Relaxed structures: MgZn3O4

In MgZn3O4, every O atom was replaced by S or Te. Each began in the structure of MgZn3O4, and the atoms and the lattice relaxed within its symmetry.

MgZn3O4 (Amm2), relaxed in r2SCAN (our DFT code):
{"group": "Amm2", "cell": {"a": 3.259, "b": 7.785, "c": 7.776}, "sites": [["Mg", "2b", 0.5, 0, 0.1807], ["O", "2a", 0, 0, 0.3158], ["O", "2a", 0, 0, 0.684], ["O", "4e", 0.5, 0.1829, 0.0022], ["Zn", "2b", 0.5, 0, 0.8186], ["Zn", "4d", 0, 0.1807, 0.4983]]}

MgZn3O4 (Amm2), relaxed in optB88-vdW (VASP):
{"group": "Amm2", "cell": {"a": 3.291, "b": 7.875, "c": 7.835}, "sites": [["Mg", "2b", 0.5, 0, 0.1812], ["O", "2a", 0, 0, 0.3148], ["O", "2a", 0, 0, 0.6834], ["O", "4e", 0.5, 0.1821, 0.0035], ["Zn", "2b", 0.5, 0, 0.8182], ["Zn", "4d", 0, 0.1814, 0.4977]]}

MgZn3O4 (Amm2), relaxed in rev-vdW-DF2 (CP2K):
{"group": "Amm2", "cell": {"a": 3.307, "b": 7.87, "c": 7.828}, "sites": [["Mg", "2b", 0.5, 0, 0.1809], ["O", "2a", 0, 0, 0.3155], ["O", "2a", 0, 0, 0.684], ["O", "4e", 0.5, 0.1825, 0.0034], ["Zn", "2b", 0.5, 0, 0.8164], ["Zn", "4d", 0, 0.183, 0.4982]]}

MgZn3S4 (Amm2), relaxed in r2SCAN (our DFT code):
{"group": "Amm2", "cell": {"a": 3.885, "b": 9.319, "c": 9.419}, "sites": [["Mg", "2b", 0.5, 0, 0.1732], ["S", "2a", 0, 0, 0.3205], ["S", "2a", 0, 0, 0.6894], ["S", "4e", 0.5, 0.1912, 0.9939], ["Zn", "2b", 0.5, 0, 0.8253], ["Zn", "4d", 0, 0.1729, 0.502]]}

MgZn3S4 (Amm2), relaxed in PBEsol (our DFT code):
{"group": "Amm2", "cell": {"a": 3.861, "b": 9.281, "c": 9.388}, "sites": [["Mg", "2b", 0.5, 0, 0.1735], ["S", "2a", 0, 0, 0.3225], ["S", "2a", 0, 0, 0.6886], ["S", "4e", 0.5, 0.1908, 0.9928], ["Zn", "2b", 0.5, 0, 0.8248], ["Zn", "4d", 0, 0.1734, 0.5025]]}

MgZn3S4 (Amm2), relaxed in optB88-vdW (VASP):
{"group": "Amm2", "cell": {"a": 3.918, "b": 9.391, "c": 9.455}, "sites": [["Mg", "2b", 0.5, 0, 0.1741], ["S", "2a", 0, 0, 0.3195], ["S", "2a", 0, 0, 0.6887], ["S", "4e", 0.5, 0.1902, 0.9952], ["Zn", "2b", 0.5, 0, 0.8245], ["Zn", "4d", 0, 0.174, 0.5014]]}

MgZn3S4 (Amm2), relaxed in rev-vdW-DF2 (CP2K):
{"group": "Amm2", "cell": {"a": 3.919, "b": 9.38, "c": 9.436}, "sites": [["Mg", "2b", 0.5, 0, 0.1734], ["S", "2a", 0, 0, 0.32], ["S", "2a", 0, 0, 0.6888], ["S", "4e", 0.5, 0.1904, 0.9945], ["Zn", "2b", 0.5, 0, 0.8241], ["Zn", "4d", 0, 0.1746, 0.5024]]}

MgZn3Te4 (Amm2), relaxed in r2SCAN (our DFT code):
{"group": "Amm2", "cell": {"a": 4.403, "b": 10.624, "c": 10.728}, "sites": [["Mg", "2b", 0.5, 0, 0.1706], ["Te", "2a", 0, 0, 0.3212], ["Te", "2a", 0, 0, 0.6897], ["Te", "4e", 0.5, 0.1925, 0.9929], ["Zn", "2b", 0.5, 0, 0.8277], ["Zn", "4d", 0, 0.1706, 0.5026]]}

MgZn3Te4 (Amm2), relaxed in PBEsol (our DFT code):
{"group": "Amm2", "cell": {"a": 4.366, "b": 10.564, "c": 10.676}, "sites": [["Mg", "2b", 0.5, 0, 0.171], ["Te", "2a", 0, 0, 0.3234], ["Te", "2a", 0, 0, 0.6887], ["Te", "4e", 0.5, 0.1917, 0.9918], ["Zn", "2b", 0.5, 0, 0.8269], ["Zn", "4d", 0, 0.1714, 0.5032]]}

MgZn3Te4 (Amm2), relaxed in rev-vdW-DF2 (CP2K):
{"group": "Amm2", "cell": {"a": 4.457, "b": 10.703, "c": 10.793}, "sites": [["Mg", "2b", 0.5, 0, 0.1712], ["Te", "2a", 0, 0, 0.321], ["Te", "2a", 0, 0, 0.689], ["Te", "4e", 0.5, 0.1913, 0.9931], ["Zn", "2b", 0.5, 0, 0.8245], ["Zn", "4d", 0, 0.1724, 0.504]]}
